Orthorhombic Ba3Pd2Ga2 from first principles

The starting structure is a calculated one from the Alexandria database (agm005556454).

Method
r2SCAN: meta-GGA DFT (our DFT code), gave the structure
HSE06: hybrid DFT (our DFT code), at the r2SCAN geometry
PBEsol: plane-wave DFT (our DFT code), relaxed for itself
PET-OMAD-S: machine-learned potential, relaxed for itself

Computing times, on virtual CPUs of a shared Intel Xeon server
Method | k-points | One run
r2SCAN (our DFT code) | 8×8×8 | 2.4 min on 2 CPUs
r2SCAN (VASP) | 8×8×8 | not given
PBEsol (our DFT code) | 8×8×8 | 2.9 min on 1 CPU
r2SCAN+SOC (our DFT code) | 8×8×8 | 2 min on 4 CPUs
HSE06 (our DFT code) | 8×8×8 | 60 s on 16 CPUs
HSE12 (our DFT code) | 8×8×8 | 62 s on 16 CPUs
PET-OMAD-S | n/a | under 1 s on 1 CPU
One run is the wall time to compute the 7-atom cell from scratch, at fixed geometry with those k-points, plus any analysis of its bands, orbitals and charges, which differs between methods.

HSE06 tends to make a metal's bands too wide and its moments too large, so a GGA is often nearer to measurement. The density of states is a broadened average over interpolated bands, and can be 20% or more from the value at the Fermi level itself.

Structure
The crystal is orthorhombic (Immm). Its primitive cell in JSON:
{"lattice_angstrom": [[-4.459, 0.0, 0.0], [0.0, 5.0002, 0.0], [2.2295, -2.5001, -9.4954]], "species": ["Ga", "Ga", "Pd", "Pd", "Ba", "Ba", "Ba"], "fractional": [[0.5674, 0.5674, 0.1348], [0.4326, 0.4326, 0.8652], [0.1339, 0.6339, 0.2679], [0.8661, 0.3661, 0.7321], [0.0, 0.0, 0.0], [0.3142, 0.8142, 0.6285], [0.6858, 0.1858, 0.3715]]}

Properties
Formation energy (eV/atom): r2SCAN gives −0.574, PBEsol gives −0.519, PET-OMAD-S gives −0.523
Volume per atom (Å³): r2SCAN gives 30.24, PBEsol gives 28.78, PET-OMAD-S gives 28.82
Bulk modulus (GPa): PBEsol gives 36, PET-OMAD-S gives 38
Density of states at E_F (states/eV per atom): r2SCAN gives 0.58, HSE06 gives 0.46, PBEsol gives 0.60
Shear modulus (GPa): PBEsol gives 11, PET-OMAD-S gives 9
Debye temperature from elasticity (K): PBEsol gives 142, PET-OMAD-S gives 131
Highest phonon at Γ (cm⁻¹): PBEsol gives 192, PET-OMAD-S gives 194

It has no band gap in r2SCAN. It has none in HSE06 or HSE12 either.

Stability
At 0 K, PBEsol finds no imaginary vibration at the zone centre.